Crystal record: Ca3PBr3 (Pm-3m)

Ca3PBr3 was derived from Ca3AsBr3 (Pm-3m) by replacing As by P.

How was it computed?
Structure relaxed by r2SCAN in the program VASP. Also run on that structure: the hybrid HSE06 (VASP).

Computing times, on virtual CPUs of a shared Intel Xeon server
Method | k-points | One run
r2SCAN (VASP) | 4×4×4 | not given
SCAN (GPAW) | 4×4×4 | 3.3 min on 2 CPUs
TASK (GPAW) | 4×4×4 | 7 min on 2 CPUs
TASK (VASP) | 4×4×4 | not given
HSE06 (VASP) | 2×2×2 | not given
DD-r2SCANH (VASP) | 2×2×2 | not given
One run is the wall time to compute the 7-atom cell from scratch, at fixed geometry with those k-points, plus any analysis of its bands, orbitals and charges, which differs between methods. One run of DD-r2SCANH (VASP) leaves out the run for its permittivity.

The formation energy's elemental references include the Br2 molecule and orthorhombic P. For the thermal conductivity, force constants were fitted to randomly displaced supercells, with k-meshes of their own, for the phonons' Boltzmann equation with three-phonon, four-phonon and isotope scattering. The crystal is perfect, ordered and at its 0 K volume, and conduction and scattering by electrons are left out. With r2SCAN or PBEsol, half of about 90 measured crystals came within a fifth and nine in ten within a factor of 2, not counting the softest and most anharmonic, for which no value is given. Heat that tunnels between modes is added, by Wigner's formula. Where no program gave Born charges under r2SCAN, PBEsol's were used, which in eleven tests changed a value by up to 4%. Where vibrations are sensitive to thermal motion, as here, PBEsol has typically come out a sixth too low. A learned potential lacks long-range dipole forces, and is typically 10 to 25% from DFT.

Where are the atoms?
data_Ca3PBr3
_symmetry_space_group_name_H-M 'Pm-3m'
_symmetry_Int_Tables_number 221
_cell_length_a 5.872
_cell_length_b 5.872
_cell_length_c 5.872
_cell_angle_alpha 90
_cell_angle_beta 90
_cell_angle_gamma 90
loop_
_atom_site_label
_atom_site_fract_x
_atom_site_fract_y
_atom_site_fract_z
Ca1 0 0.5 0.5
P1 0.5 0.5 0.5
Br1 0 0 0.5

What is known of its stability?
At 0 K, r2SCAN finds no imaginary vibration at the zone centre.

What does the calculation predict?
Band gap (eV): r2SCAN gives 2.01, HSE06 gives 2.57
Formation energy (eV/atom): r2SCAN gives −2.109
Volume per atom (Å³): r2SCAN gives 28.92
Mean lattice thermal conductivity at 300 K (W/(m K)): r2SCAN gives 2.34

In r2SCAN the gap is direct; the valence edge is mainly P p; the conduction edge is mainly Ca d. PBEsol in the program VASP disagrees on the mean lattice thermal conductivity at 300 K, giving 1.71 W/(m K).